Orthorhombic MgY2GeSb from first principles

This crystal was built from MgY2Ge2 (P4/mbm) by replacing 50% of the Ge by Sb in an ordered pattern.

PBEsol: plane-wave DFT (VASP), gave the structure
PET-MAD-S 1.6: machine-learned potential, relaxed for itself

Computing times, on virtual CPUs of a shared server
Method | k-points | One run
PBEsol (VASP) | 5×5×8 | 4.3 min on 2 CPUs
r2SCAN+rVV10 (VASP) | 5×5×8 | 9.6 min on 2 CPUs
PET-MAD-S 1.6 | n/a | under 1 s on 1 CPU
One run is the wall time to compute the 10-atom cell from scratch, at fixed geometry with those k-points, plus any analysis of its bands, orbitals and charges, which differs between methods.

The density of states is a broadened average over interpolated bands, and can be 20% or more from the value at the Fermi level itself.

data_MgY2GeSb
_symmetry_space_group_name_H-M 'Pmc21'
_symmetry_Int_Tables_number 26
_cell_length_a 4.263
_cell_length_b 7.438
_cell_length_c 7.406
_cell_angle_alpha 90
_cell_angle_beta 90
_cell_angle_gamma 90
loop_
_atom_site_label
_atom_site_fract_x
_atom_site_fract_y
_atom_site_fract_z
Mg1 0 0.2385 0.495
Sb1 0 0.6216 0.3689
Ge1 0 0.1121 0.135
Y1 0.5 0.0676 0.8267
Y2 0.5 0.4085 0.1744

Formation energy (eV/atom): PBEsol gives −0.816, PET-MAD-S 1.6 gives −0.878
Volume per atom (Å³): PBEsol gives 23.48, PET-MAD-S 1.6 gives 24.46
Bulk modulus (GPa): PET-MAD-S 1.6 gives 47
Density of states within 0.4 eV of E_F (states/eV per atom): PBEsol gives 0.42

It has no band gap in PBEsol. Local-orbital PBE in the program CP2K has no result, as it failed a test of convergence.

At 0 K, PET-MAD-S 1.6 finds no imaginary vibration in a supercell of 20 atoms. Its PBEsol energy of mixing from MgY2Ge2 and MgY2Sb2 in the P4/mbm structure is +55 meV/atom.